Relaxed structures: Ta2VFe

Films of Ta2VFe with (110) faces were cut to different thicknesses. Each has the bulk's composition, and bare surfaces. The in-plane lattice was held at the bulk's, and all atoms relaxed.

The (110) surface of Ta2VFe (P4/mmm), 4.3 Å film, spin-polarized, relaxed in PBEsol:
8
Lattice="6.1734 0 0 0 4.3322 0 0 0 15.1661" pbc="T T F"
Ta 1.616 2.166 6.475
Ta 4.557 2.166 6.475
V 0 0 6.761
Fe 3.087 0 6.791
V 0 2.166 8.405
Fe 3.087 2.166 8.375
Ta 1.616 0 8.691
Ta 4.557 0 8.691

The (110) surface of Ta2VFe (P4/mmm), 6.5 Å film, spin-polarized, relaxed in PBEsol:
12
Lattice="6.1734 0 0 0 4.3322 0 0 0 17.3322" pbc="T T F"
V 0 0 6.518
Ta 1.59 2.166 6.514
Ta 4.584 2.166 6.514
Fe 3.087 0 6.716
Ta 1.575 0 8.666
Ta 4.599 0 8.666
V 0 2.166 8.666
Fe 3.087 2.166 8.666
Fe 3.087 0 10.616
V 0 0 10.814
Ta 1.59 2.166 10.818
Ta 4.584 2.166 10.818

The (110) surface of Ta2VFe (P4/mmm), 8.7 Å film, spin-polarized, relaxed in PBEsol:
16
Lattice="6.1734 0 0 0 4.3322 0 0 0 19.4982" pbc="T T F"
Ta 1.586 2.166 6.516
Ta 4.587 2.166 6.516
V 0 0 6.57
Fe 3.087 0 6.74
V 0 2.166 8.629
Fe 3.087 2.166 8.647
Ta 1.579 0 8.668
Ta 4.594 0 8.668
Ta 1.579 2.166 10.83
Ta 4.594 2.166 10.83
V 0 0 10.869
Fe 3.087 0 10.851
Fe 3.087 2.166 12.758
V 0 2.166 12.928
Ta 1.586 0 12.982
Ta 4.587 0 12.982
